Relaxed structures: W2Mo2SSe7

One point defect at a time was put into W2Mo2SSe7: Se vacancy (site 4 of 7); S-on-W antisite (next to 3 S and 3 Se); Se-on-W antisite (next to 6 Se). The perfect cell has 36 atoms. Its lattice was held, and the atoms relaxed.

A neutral Se vacancy (site 4 of 7) in W2Mo2SSe7 (P3m1), 36-atom cell, relaxed in r2SCAN+D3(BJ) (VASP):
{"group": "P31m", "cell": {"a": 5.686, "c": 25.919}, "sites": [["Mo", "1a", 0, 0, 0.1271], ["Mo", "1a", 0, 0, 0.6236], ["Mo", "2b", "1/3", "2/3", 0.1269], ["Mo", "2b", "1/3", "2/3", 0.6235], ["S", "1a", 0, 0, 0.3121], ["S", "2b", "1/3", "2/3", 0.3121], ["Se", "1a", 0, 0, 0.4353], ["Se", "1a", 0, 0, 0.8103], ["Se", "2b", "1/3", "2/3", 0.4353], ["Se", "2b", "1/3", "2/3", 0.8137], ["Se", "2b", "1/3", "2/3", 0.9407], ["Se", "3c", 0, 0.3327, 0.0628], ["Se", "3c", 0, 0.3333, 0.5594], ["Se", "3c", 0, 0.3335, 0.6878], ["Se", "3c", 0, 0.3336, 0.1912], ["W", "3c", 0, 0.3173, 0.8767], ["W", "3c", 0, 0.3333, 0.3704]]}

A neutral Se vacancy (site 4 of 7) in W2Mo2SSe7 (P3m1), 36-atom cell, relaxed in PBE+D3(BJ) (VASP):
{"group": "P31m", "cell": {"a": 5.65, "c": 25.365}, "sites": [["Mo", "1a", 0, 0, 0.3765], ["Mo", "1a", 0, 0, 0.8727], ["Mo", "2b", "1/3", "2/3", 0.3765], ["Mo", "2b", "1/3", "2/3", 0.8729], ["S", "1a", 0, 0, 0.6895], ["S", "2b", "1/3", "2/3", 0.6895], ["Se", "1a", 0, 0, 0.1924], ["Se", "1a", 0, 0, 0.5621], ["Se", "2b", "1/3", "2/3", 0.0574], ["Se", "2b", "1/3", "2/3", 0.1888], ["Se", "2b", "1/3", "2/3", 0.5621], ["Se", "3c", 0, 0.6664, 0.8066], ["Se", "3c", 0, 0.6665, 0.3102], ["Se", "3c", 0, 0.6667, 0.4428], ["Se", "3c", 0, 0.6675, 0.9392], ["W", "3c", 0, 0.6667, 0.6293], ["W", "3c", 0, 0.682, 0.1236]]}

A neutral S-on-W antisite (next to 3 S and 3 Se) in W2Mo2SSe7 (P3m1), 36-atom cell, relaxed in r2SCAN+D3(BJ) (VASP):
36
Lattice="4.9243 2.843 0 4.9243 -2.843 0 0 0 -25.9188" pbc="T T T"
Se 6.55 -1.889 -24.233
Se 4.908 0.954 -24.233
Se 8.191 0.954 -24.233
Mo 4.908 -0.941 -22.568
Mo 8.192 -0.941 -22.568
Mo 6.55 1.901 -22.568
Se 6.55 -1.889 -20.904
Se 4.908 0.952 -20.903
Se 8.193 0.955 -20.903
S 4.876 -0.923 -17.809
S 8.266 -0.81 -17.842
S 6.473 1.772 -17.842
W 3.289 -1.825 -16.341
S 2.32 0.553 -16.279
W 4.864 0.903 -16.341
Se 4.828 -0.895 -14.562
Se 8.224 -0.833 -14.644
Se 6.473 1.82 -14.644
Se 6.527 -1.876 -11.433
Se 4.886 0.97 -11.433
Se 8.166 0.966 -11.433
Mo 4.884 -0.927 -9.772
Mo 8.168 -0.928 -9.767
Mo 6.526 1.915 -9.767
Se 6.525 -1.875 -8.103
Se 4.885 0.967 -8.103
Se 8.169 0.968 -8.103
Se 4.897 -0.934 -4.881
Se 8.18 -0.934 -4.881
Se 6.538 1.909 -4.881
W 6.538 -1.882 -3.209
W 4.897 0.961 -3.209
W 8.18 0.961 -3.209
Se 4.897 -0.935 -1.536
Se 8.18 -0.935 -1.536
Se 6.538 1.908 -1.536

A neutral S-on-W antisite (next to 3 S and 3 Se) in W2Mo2SSe7 (P3m1), 36-atom cell, relaxed in PBE+D3(BJ) (VASP):
36
Lattice="4.8931 2.825 0 4.8931 -2.825 0 0 0 -25.365" pbc="T T T"
Se 6.507 -1.876 -23.768
Se 4.876 0.949 -23.768
Se 8.137 0.949 -23.768
Mo 4.875 -0.934 -22.087
Mo 8.138 -0.934 -22.086
Mo 6.507 1.89 -22.086
Se 3.247 -1.874 -20.404
Se 6.506 -1.876 -20.405
Se 4.875 0.946 -20.404
S 4.857 -0.923 -17.465
S 8.2 -0.811 -17.507
S 6.431 1.776 -17.507
W 3.262 -1.813 -15.987
W 4.83 0.902 -15.987
S 2.287 0.56 -15.943
Se 8.161 -0.832 -14.268
Se 6.43 1.82 -14.268
Se 4.81 -0.896 -14.199
Se 6.489 -1.866 -11.244
Se 4.859 0.961 -11.245
Se 8.119 0.958 -11.245
Mo 4.857 -0.923 -9.566
Mo 8.12 -0.924 -9.561
Mo 6.489 1.901 -9.561
Se 6.488 -1.865 -7.88
Se 4.858 0.958 -7.88
Se 8.121 0.959 -7.88
Se 4.867 -0.929 -4.837
Se 8.129 -0.929 -4.837
Se 6.498 1.896 -4.837
W 6.498 -1.871 -3.143
W 4.867 0.954 -3.143
W 8.129 0.954 -3.143
Se 4.867 -0.929 -1.448
Se 8.129 -0.929 -1.448
Se 6.498 1.896 -1.448

A neutral Se-on-W antisite (next to 6 Se) in W2Mo2SSe7 (P3m1), 36-atom cell, relaxed in r2SCAN+D3(BJ) (VASP):
36
Lattice="4.9243 2.843 0 4.9243 -2.843 0 0 0 -25.9188" pbc="T T T"
Se 6.543 -1.885 -24.277
Se 4.901 0.957 -24.274
Se 8.185 0.959 -24.274
Mo 4.901 -0.938 -22.613
Mo 8.184 -0.938 -22.611
Mo 6.543 1.906 -22.611
Se 6.543 -1.885 -20.947
Se 4.902 0.958 -20.947
Se 8.185 0.958 -20.947
S 4.905 -0.94 -17.82
S 8.188 -0.94 -17.82
S 6.547 1.903 -17.82
W 6.547 -1.887 -16.309
W 4.905 0.956 -16.309
W 8.188 0.956 -16.309
Se 4.905 -0.94 -14.627
Se 8.188 -0.94 -14.627
Se 6.547 1.903 -14.627
Se 6.542 -1.884 -11.421
Se 4.901 0.958 -11.421
Se 8.184 0.958 -11.421
Mo 4.9 -0.937 -9.756
Mo 8.183 -0.937 -9.758
Mo 6.542 1.907 -9.758
Se 6.542 -1.885 -8.09
Se 4.9 0.958 -8.094
Se 8.183 0.959 -8.094
Se 4.848 -0.907 -4.967
Se 8.302 -0.806 -4.942
Se 6.487 1.738 -4.942
W 3.309 -1.808 -3.223
Se 2.2 0.622 -3.217
W 4.859 0.877 -3.223
Se 4.851 -0.908 -1.485
Se 8.303 -0.805 -1.503
Se 6.488 1.736 -1.503

A neutral Se-on-W antisite (next to 6 Se) in W2Mo2SSe7 (P3m1), 36-atom cell, relaxed in PBE+D3(BJ) (VASP):
36
Lattice="4.8931 2.825 0 4.8931 -2.825 0 0 0 -25.365" pbc="T T T"
Se 3.242 -1.872 -23.809
Se 6.503 -1.874 -23.812
Se 4.871 0.949 -23.809
Mo 4.873 -0.933 -22.13
Mo 8.134 -0.933 -22.129
Mo 6.503 1.893 -22.129
Se 6.503 -1.874 -20.447
Se 4.872 0.951 -20.448
Se 8.134 0.951 -20.448
S 4.874 -0.934 -17.484
S 8.136 -0.934 -17.484
S 6.505 1.891 -17.484
W 6.505 -1.875 -15.959
W 4.874 0.95 -15.959
W 8.136 0.95 -15.959
Se 4.874 -0.934 -14.254
Se 8.136 -0.934 -14.254
Se 6.505 1.891 -14.254
Se 6.502 -1.874 -11.233
Se 4.871 0.951 -11.232
Se 8.133 0.952 -11.232
Mo 4.871 -0.932 -9.552
Mo 8.132 -0.932 -9.553
Mo 6.502 1.894 -9.553
Se 3.241 -1.871 -7.87
Se 6.502 -1.874 -7.868
Se 4.87 0.95 -7.87
Se 4.832 -0.909 -4.92
Se 8.24 -0.806 -4.907
Se 6.446 1.737 -4.907
W 3.287 -1.794 -3.157
W 4.826 0.871 -3.157
Se 2.149 0.64 -3.148
Se 4.834 -0.911 -1.398
Se 8.243 -0.804 -1.404
Se 6.446 1.734 -1.404
